Relaxed structures: BiSb3Te6

In BiSb3Te6, every Sb atom was replaced by Sc, Ga or In. Each began in the structure of BiSb3Te6, and the atoms and the lattice relaxed within its symmetry.

BiSb3Te6 (R3m), relaxed in r2SCAN+rVV10:
{"group": "R3m", "cell": {"a": 4.312, "c": 62.081}, "sites": [["Bi", "3a", 0, 0, 0.9996], ["Sb", "3a", 0, 0, 0.1029], ["Sb", "3a", 0, 0, 0.4995], ["Sb", "3a", 0, 0, 0.6011], ["Te", "3a", 0, 0, 0.1933], ["Te", "3a", 0, 0, 0.2994], ["Te", "3a", 0, 0, 0.4091], ["Te", "3a", 0, 0, 0.6946], ["Te", "3a", 0, 0, 0.8012], ["Te", "3a", 0, 0, 0.9074]]}

BiSb3Te6 (R3m), relaxed in rVV10:
{"group": "R3m", "cell": {"a": 4.42, "c": 61.399}, "sites": [["Bi", "3a", 0, 0, 0.0004], ["Sb", "3a", 0, 0, 0.1019], ["Sb", "3a", 0, 0, 0.5004], ["Sb", "3a", 0, 0, 0.6002], ["Te", "3a", 0, 0, 0.1949], ["Te", "3a", 0, 0, 0.2996], ["Te", "3a", 0, 0, 0.4074], ["Te", "3a", 0, 0, 0.6961], ["Te", "3a", 0, 0, 0.8012], ["Te", "3a", 0, 0, 0.9059]]}

BiSc3Te6 (R3m), relaxed in rVV10:
{"group": "R3m", "cell": {"a": 4.238, "c": 61.797}, "sites": [["Bi", "3a", 0, 0, 0.9997], ["Sc", "3a", 0, 0, 0.1042], ["Sc", "3a", 0, 0, 0.4991], ["Sc", "3a", 0, 0, 0.6], ["Te", "3a", 0, 0, 0.19], ["Te", "3a", 0, 0, 0.2964], ["Te", "3a", 0, 0, 0.4129], ["Te", "3a", 0, 0, 0.6958], ["Te", "3a", 0, 0, 0.8013], ["Te", "3a", 0, 0, 0.9087]]}

BiGa3Te6 (R3m), relaxed in rVV10:
{"group": "R3m", "cell": {"a": 4.264, "c": 57.188}, "sites": [["Bi", "3a", 0, 0, 0.9991], ["Ga", "3a", 0, 0, 0.1042], ["Ga", "3a", 0, 0, 0.5018], ["Ga", "3a", 0, 0, 0.5953], ["Te", "3a", 0, 0, 0.1939], ["Te", "3a", 0, 0, 0.294], ["Te", "3a", 0, 0, 0.4133], ["Te", "3a", 0, 0, 0.6983], ["Te", "3a", 0, 0, 0.8042], ["Te", "3a", 0, 0, 0.9039]]}

BiIn3Te6 (R3m), relaxed in rVV10:
{"group": "R3m", "cell": {"a": 4.41, "c": 59.158}, "sites": [["Bi", "3a", 0, 0, 0.9996], ["In", "3a", 0, 0, 0.4019], ["In", "3a", 0, 0, 0.4983], ["In", "3a", 0, 0, 0.898], ["Te", "3a", 0, 0, 0.0941], ["Te", "3a", 0, 0, 0.1981], ["Te", "3a", 0, 0, 0.303], ["Te", "3a", 0, 0, 0.5905], ["Te", "3a", 0, 0, 0.7024], ["Te", "3a", 0, 0, 0.8059]]}

BiGa3Te6 (R3m), held on the lattice of BiSb3Te6, relaxed in r2SCAN+rVV10:
{"group": "R3m", "cell": {"a": 4.313, "c": 62.109}, "sites": [["Bi", "3a", 0, 0, 0.9861], ["Ga", "3a", 0, 0, 0.116], ["Ga", "3a", 0, 0, 0.5077], ["Ga", "3a", 0, 0, 0.5901], ["Te", "3a", 0, 0, 0.1965], ["Te", "3a", 0, 0, 0.2853], ["Te", "3a", 0, 0, 0.4291], ["Te", "3a", 0, 0, 0.681], ["Te", "3a", 0, 0, 0.8141], ["Te", "3a", 0, 0, 0.9022]]}

BiGa3Te6 (R3m), held on the lattice of BiSb3Te6, relaxed in rVV10:
{"group": "R3m", "cell": {"a": 4.418, "c": 61.473}, "sites": [["Bi", "3a", 0, 0, 0.0108], ["Ga", "3a", 0, 0, 0.4089], ["Ga", "3a", 0, 0, 0.4936], ["Ga", "3a", 0, 0, 0.8876], ["Te", "3a", 0, 0, 0.0984], ["Te", "3a", 0, 0, 0.1868], ["Te", "3a", 0, 0, 0.3153], ["Te", "3a", 0, 0, 0.5753], ["Te", "3a", 0, 0, 0.7127], ["Te", "3a", 0, 0, 0.8025]]}
